Computed properties of MnGe4Se5 (Immm)

This crystal was derived from SnGe4Se5 (Immm; itself made from GeSe by substitution) by replacing Sn by Mn.

Method
r2SCAN: meta-GGA DFT (VASP), gave the structure
HSE06: hybrid DFT (VASP), at the r2SCAN geometry
PBEsol: plane-wave DFT (VASP), relaxed for itself
SevenNet-l3i5: machine-learned potential, relaxed for itself

Computing times, on virtual CPUs of a shared Intel Xeon server
Method | k-points | One run
r2SCAN (VASP) | 8×8×8 | not given
r2SCAN (GPAW) | 8×8×8 | 30 min on 8 CPUs
PBEsol (VASP) | 8×8×8 | not given
HSE06 (VASP) | 4×4×4 | not given
SevenNet-l3i5 | n/a | under 1 s on 1 CPU
One run is the wall time to compute the 10-atom cell from scratch, at fixed geometry with those k-points, plus any analysis of its bands, orbitals and charges, which differs between methods. Semilocal runs correct the energies, forces and stresses of HSE06 (VASP) for a coarse k-mesh, and a single run's time leaves them out.

A machine-learned potential finds that this structure, once disturbed, distorts and gains at least 11 meV per atom. The formation energy's elemental references include antiferromagnetic fcc Mn. The HSE06 k-mesh is coarse, which can put its gap about 0.1 eV off. The spins were started parallel, and another order may lie lower.

Structure
The crystal is orthorhombic, Immm (No. 71), with a = 3.950 Å, b = 5.591 Å, c = 19.740 Å. Its sites are Ge 4i (0, 0, 0.4014), 4i (0, 0, 0.2007); Se 2d (0, 1/2, 0), 4j (1/2, 0, 0.0952), 4j (0, 1/2, 0.2003); Mn 2a (0, 0, 0). Mn has 6 Se at 2.73 to 2.80 Å; Ge has 6 Se at 2.77 to 2.87 Å.

Properties
Property | r2SCAN | HSE06 | PBEsol | SevenNet-l3i5
Band gap (eV) | 0.22 | 0.45 | 0.00 | n/a
Formation energy (eV/atom) | −0.285 | n/a | −0.238 | −0.213
Spin moment per atom (μB) | 0.50 | 0.50 | 0.50 | n/a
Volume per atom (Å³) | 21.80 | n/a | 21.02 | 22.27

The r2SCAN gap is so narrow that the bands may be crossed or inverted.

Stability
At 0 K, SevenNet-l3i5 finds it unstable, with imaginary vibration at the zone centre (down to 106i cm⁻¹).